Relaxed structures: Mg3ZnO4

One point defect at a time was put into Mg3ZnO4: Mg vacancy (site 1 of 2); Mg vacancy (site 2 of 2); H interstitial. The perfect cell has 32 atoms. Its lattice was held, and the atoms relaxed.

A neutral Mg vacancy (site 1 of 2) in Mg3ZnO4 (R-3m), 32-atom cell, spin-polarized, relaxed in PBEsol (VASP):
{"group": "R3m", "cell": {"a": 5.983, "c": 29.222}, "sites": [["Mg", "3a", 0, 0, 0.2509], ["Mg", "3a", 0, 0, 0.9978], ["Mg", "9b", 0.0023, 0.5012, 0.7488], ["Mg", "9b", 0.167, 0.334, 0.584], ["Mg", "9b", 0.1695, 0.3391, 0.3352], ["O", "3a", 0, 0, 0.124], ["O", "3a", 0, 0, 0.3752], ["O", "3a", 0, 0, 0.6252], ["O", "3a", 0, 0, 0.8755], ["O", "9b", 0.023, 0.5115, 0.1272], ["O", "9b", 0.1674, 0.3347, 0.9576], ["O", "9b", 0.1674, 0.3349, 0.2095], ["O", "9b", 0.1748, 0.3497, 0.7064], ["Zn", "3a", 0, 0, 0.5023], ["Zn", "9b", 0.006, 0.503, 0.4978]]}

A neutral Mg vacancy (site 2 of 2) in Mg3ZnO4 (R-3m), 32-atom cell, spin-polarized, relaxed in PBEsol (VASP):
{"group": "R-3m", "cell": {"a": 5.983, "c": 29.222}, "sites": [["Mg", "6c", 0, 0, 0.2519], ["Mg", "9d", 0, 0.5, 0.5], ["Mg", "18h", 0.0054, 0.5027, 0.2472], ["O", "6c", 0, 0, 0.125], ["O", "6c", 0, 0, 0.3764], ["O", "18h", 0.0019, 0.501, 0.6246], ["O", "18h", 0.017, 0.5085, 0.8771], ["Zn", "3a", 0, 0, 0], ["Zn", "9e", 0, 0.5, 0]]}

A neutral H interstitial in Mg3ZnO4 (R-3m), 32-atom cell, spin-polarized, relaxed in PBEsol (VASP):
33
Lattice="-2.9915 5.1815 0 -2.9915 -5.1815 0 2.9915 -1.7272 9.7407" pbc="T T T"
Zn 0 0 0.015
H -2.988 1.729 0.649
O -2.992 -3.449 1.274
O -4.483 -0.867 1.274
O -1.501 -0.867 1.274
O -2.993 1.726 1.659
Mg -1.538 -4.342 2.521
Mg -2.992 -1.727 2.473
Mg 0 -1.68 2.521
Mg -1.455 0.84 2.521
O -1.512 -2.582 3.712
O -2.992 -0.019 3.712
O 0 0 3.697
O -1.48 2.6 3.713
Mg 0 -3.454 4.881
Mg -1.504 -0.868 4.9
Mg 1.504 -0.868 4.901
Mg 0 1.737 4.901
O -1.499 -4.32 6.091
O -2.991 -1.727 6.089
O 0 -1.723 6.091
O -1.493 0.862 6.091
Mg -1.51 -2.582 7.265
Mg -2.991 -0.016 7.265
Mg 0 0 7.315
Mg -1.482 2.599 7.265
O 0.001 -3.454 8.411
O -1.513 -0.873 8.467
O 1.514 -0.874 8.466
O 0 1.748 8.466
Zn -1.408 -4.267 9.657
Zn 1.41 -4.268 9.659
Zn 0 -1.826 9.659
